Relaxed structures: In

Films of In with (110) faces were cut to different thicknesses. Each has the bulk's composition, and bare surfaces. The in-plane lattice was held at the bulk's, and all atoms relaxed.

The (110) surface of In (Im-3m), 7.9 Å film, relaxed in PBEsol (GPAW):
3
Lattice="3.2089 0 0 -1.0696 3.0254 0 0 0 18.2407" pbc="T T F"
In 1.07 1.513 6.498
In 0 0 9.12
In 1.07 1.513 11.742

The (110) surface of In (Im-3m), 13.1 Å film, relaxed in PBEsol (GPAW) (doubtful):
5
Lattice="3.2089 0 0 -1.0696 3.0254 0 0 0 23.4814" pbc="T T F"
In 1.07 1.513 6.506
In 0 0 9.13
In 1.07 1.513 11.741
In 0 0 14.352
In 1.07 1.513 16.975

The (110) surface of In (Im-3m), 15.7 Å film, relaxed in PBEsol (GPAW):
6
Lattice="3.2089 0 0 -1.0696 3.0254 0 0 0 26.1018" pbc="T T F"
In 1.07 1.513 6.412
In 0 0 9.056
In 1.07 1.513 11.703
In 0 0 14.399
In 1.07 1.513 17.046
In 0 0 19.69
